Relaxed structures: Ta2CrIr

Biaxial strain was applied to Ta2CrIr in the (001) plane. Positive strain is tensile. The atoms and the rest of the lattice relaxed, so that the only stress is the imposed one.

Ta2CrIr (P4/mmm), relaxed in LDA (GPAW):
{"group": "P4/mmm", "cell": {"a": 3.079, "c": 6.215}, "sites": [["Cr", "1c", 0.5, 0.5, 0], ["Ir", "1d", 0.5, 0.5, 0.5], ["Ta", "2g", 0, 0, 0.2334]]}

Ta2CrIr (P4/mmm), relaxed in r2SCAN-L (VASP):
{"group": "P4/mmm", "cell": {"a": 3.145, "c": 6.269}, "sites": [["Cr", "1c", 0.5, 0.5, 0], ["Ir", "1d", 0.5, 0.5, 0.5], ["Ta", "2g", 0, 0, 0.2351]]}

Ta2CrIr (P4/mmm), relaxed in LAK (VASP):
{"group": "P4/mmm", "cell": {"a": 3.187, "c": 6.271}, "sites": [["Cr", "1c", 0.5, 0.5, 0], ["Ir", "1d", 0.5, 0.5, 0.5], ["Ta", "2g", 0, 0, 0.2386]]}

Ta2CrIr (P4/mmm), -1.2% biaxial strain in the (001) plane, relaxed in r2SCAN (our DFT code):
{"group": "P4/mmm", "cell": {"a": 3.098, "c": 6.338}, "sites": [["Cr", "1c", 0.5, 0.5, 0], ["Ir", "1d", 0.5, 0.5, 0.5], ["Ta", "2g", 0, 0, 0.2327]]}

Ta2CrIr (P4/mmm), -1.2% biaxial strain in the (001) plane, relaxed in PBEsol (our DFT code):
{"group": "P4/mmm", "cell": {"a": 3.079, "c": 6.325}, "sites": [["Cr", "1c", 0.5, 0.5, 0], ["Ir", "1d", 0.5, 0.5, 0.5], ["Ta", "2g", 0, 0, 0.2322]]}

Ta2CrIr (P4/mmm), -1.2% biaxial strain in the (001) plane, relaxed in LDA (GPAW):
{"group": "P4/mmm", "cell": {"a": 3.041, "c": 6.32}, "sites": [["Cr", "1c", 0.5, 0.5, 0], ["Ir", "1d", 0.5, 0.5, 0.5], ["Ta", "2g", 0, 0, 0.2306]]}

Ta2CrIr (P4/mmm), -1.2% biaxial strain in the (001) plane, relaxed in r2SCAN-L (VASP):
{"group": "P4/mmm", "cell": {"a": 3.107, "c": 6.372}, "sites": [["Cr", "1c", 0.5, 0.5, 0], ["Ir", "1d", 0.5, 0.5, 0.5], ["Ta", "2g", 0, 0, 0.2319]]}

Ta2CrIr (P4/mmm), -1.2% biaxial strain in the (001) plane, relaxed in LAK (VASP):
{"group": "P4/mmm", "cell": {"a": 3.148, "c": 6.354}, "sites": [["Cr", "1c", 0.5, 0.5, 0], ["Ir", "1d", 0.5, 0.5, 0.5], ["Ta", "2g", 0, 0, 0.2358]]}

Ta2CrIr (P4/mmm), -1.2% biaxial strain in the (001) plane, relaxed in HSE06 (our DFT code):
{"group": "P4/mmm", "cell": {"a": 3.07, "c": 6.396}, "sites": [["Cr", "1c", 0.5, 0.5, 0], ["Ir", "1d", 0.5, 0.5, 0.5], ["Ta", "2g", 0, 0, 0.2288]]}

Ta2CrIr (P4/mmm), -2.4% biaxial strain in the (001) plane, relaxed in r2SCAN (our DFT code):
{"group": "P4/mmm", "cell": {"a": 3.061, "c": 6.437}, "sites": [["Cr", "1c", 0.5, 0.5, 0], ["Ir", "1d", 0.5, 0.5, 0.5], ["Ta", "2g", 0, 0, 0.2302]]}

Ta2CrIr (P4/mmm), -2.4% biaxial strain in the (001) plane, relaxed in PBEsol (our DFT code):
{"group": "P4/mmm", "cell": {"a": 3.042, "c": 6.434}, "sites": [["Cr", "1c", 0.5, 0.5, 0], ["Ir", "1d", 0.5, 0.5, 0.5], ["Ta", "2g", 0, 0, 0.2297]]}

Ta2CrIr (P4/mmm), -2.4% biaxial strain in the (001) plane, relaxed in LDA (GPAW):
{"group": "P4/mmm", "cell": {"a": 3.005, "c": 6.425}, "sites": [["Cr", "1c", 0.5, 0.5, 0], ["Ir", "1d", 0.5, 0.5, 0.5], ["Ta", "2g", 0, 0, 0.2286]]}

Ta2CrIr (P4/mmm), -2.4% biaxial strain in the (001) plane, relaxed in r2SCAN-L (VASP):
{"group": "P4/mmm", "cell": {"a": 3.069, "c": 6.478}, "sites": [["Cr", "1c", 0.5, 0.5, 0], ["Ir", "1d", 0.5, 0.5, 0.5], ["Ta", "2g", 0, 0, 0.2294]]}

Ta2CrIr (P4/mmm), -2.4% biaxial strain in the (001) plane, relaxed in LAK (VASP):
{"group": "P4/mmm", "cell": {"a": 3.11, "c": 6.454}, "sites": [["Cr", "1c", 0.5, 0.5, 0], ["Ir", "1d", 0.5, 0.5, 0.5], ["Ta", "2g", 0, 0, 0.2327]]}

Ta2CrIr (P4/mmm), -2.4% biaxial strain in the (001) plane, relaxed in HSE06 (our DFT code):
{"group": "P4/mmm", "cell": {"a": 3.033, "c": 6.48}, "sites": [["Cr", "1c", 0.5, 0.5, 0], ["Ir", "1d", 0.5, 0.5, 0.5], ["Ta", "2g", 0, 0, 0.2274]]}

Ta2CrIr (P4/mmm), -3.6% biaxial strain in the (001) plane, relaxed in r2SCAN (our DFT code):
{"group": "P4/mmm", "cell": {"a": 3.023, "c": 6.534}, "sites": [["Cr", "1c", 0.5, 0.5, 0], ["Ir", "1d", 0.5, 0.5, 0.5], ["Ta", "2g", 0, 0, 0.2285]]}

Ta2CrIr (P4/mmm), -3.6% biaxial strain in the (001) plane, relaxed in PBEsol (our DFT code):
{"group": "P4/mmm", "cell": {"a": 3.004, "c": 6.539}, "sites": [["Cr", "1c", 0.5, 0.5, 0], ["Ir", "1d", 0.5, 0.5, 0.5], ["Ta", "2g", 0, 0, 0.2284]]}

Ta2CrIr (P4/mmm), -3.6% biaxial strain in the (001) plane, relaxed in LDA (GPAW):
{"group": "P4/mmm", "cell": {"a": 2.968, "c": 6.53}, "sites": [["Cr", "1c", 0.5, 0.5, 0], ["Ir", "1d", 0.5, 0.5, 0.5], ["Ta", "2g", 0, 0, 0.2277]]}

Ta2CrIr (P4/mmm), -3.6% biaxial strain in the (001) plane, relaxed in r2SCAN-L (VASP):
{"group": "P4/mmm", "cell": {"a": 3.032, "c": 6.581}, "sites": [["Cr", "1c", 0.5, 0.5, 0], ["Ir", "1d", 0.5, 0.5, 0.5], ["Ta", "2g", 0, 0, 0.228]]}

Ta2CrIr (P4/mmm), -3.6% biaxial strain in the (001) plane, relaxed in LAK (VASP):
{"group": "P4/mmm", "cell": {"a": 3.072, "c": 6.566}, "sites": [["Cr", "1c", 0.5, 0.5, 0], ["Ir", "1d", 0.5, 0.5, 0.5], ["Ta", "2g", 0, 0, 0.23]]}

Ta2CrIr (P4/mmm), -3.6% biaxial strain in the (001) plane, relaxed in HSE06 (our DFT code):
{"group": "P4/mmm", "cell": {"a": 2.995, "c": 6.565}, "sites": [["Cr", "1c", 0.5, 0.5, 0], ["Ir", "1d", 0.5, 0.5, 0.5], ["Ta", "2g", 0, 0, 0.2267]]}

Ta2CrIr (P4/mmm), -3.6% biaxial strain in the (001) plane, relaxed in BLYP (SIESTA):
{"group": "P4/mmm", "cell": {"a": 3.066, "c": 6.695}, "sites": [["Cr", "1c", 0.5, 0.5, 0], ["Ir", "1d", 0.5, 0.5, 0.5], ["Ta", "2g", 0, 0, 0.2276]]}

Ta2CrIr (P4/mmm), -3.6% biaxial strain in the (001) plane, other dimensions held, relaxed in r2SCAN (our DFT code):
{"group": "P4/mmm", "cell": {"a": 3.023, "c": 6.242}, "sites": [["Cr", "1c", 0.5, 0.5, 0], ["Ir", "1d", 0.5, 0.5, 0.5], ["Ta", "2g", 0, 0, 0.2309]]}

Ta2CrIr (P4/mmm), -3.6% biaxial strain in the (001) plane, other dimensions held, relaxed in PBEsol (our DFT code):
{"group": "P4/mmm", "cell": {"a": 3.004, "c": 6.222}, "sites": [["Cr", "1c", 0.5, 0.5, 0], ["Ir", "1d", 0.5, 0.5, 0.5], ["Ta", "2g", 0, 0, 0.2306]]}

Ta2CrIr (P4/mmm), -3.6% biaxial strain in the (001) plane, other dimensions held, relaxed in LDA (GPAW):
{"group": "P4/mmm", "cell": {"a": 2.968, "c": 6.217}, "sites": [["Cr", "1c", 0.5, 0.5, 0], ["Ir", "1d", 0.5, 0.5, 0.5], ["Ta", "2g", 0, 0, 0.2292]]}

Ta2CrIr (P4/mmm), -3.6% biaxial strain in the (001) plane, other dimensions held, relaxed in r2SCAN-L (VASP):
{"group": "P4/mmm", "cell": {"a": 3.032, "c": 6.271}, "sites": [["Cr", "1c", 0.5, 0.5, 0], ["Ir", "1d", 0.5, 0.5, 0.5], ["Ta", "2g", 0, 0, 0.2304]]}

Ta2CrIr (P4/mmm), -3.6% biaxial strain in the (001) plane, other dimensions held, relaxed in LAK (VASP):
{"group": "P4/mmm", "cell": {"a": 3.072, "c": 6.272}, "sites": [["Cr", "1c", 0.5, 0.5, 0], ["Ir", "1d", 0.5, 0.5, 0.5], ["Ta", "2g", 0, 0, 0.2335]]}

Ta2CrIr (P4/mmm), -3.6% biaxial strain in the (001) plane, other dimensions held, relaxed in HSE06 (our DFT code):
{"group": "P4/mmm", "cell": {"a": 2.995, "c": 6.311}, "sites": [["Cr", "1c", 0.5, 0.5, 0], ["Ir", "1d", 0.5, 0.5, 0.5], ["Ta", "2g", 0, 0, 0.2279]]}
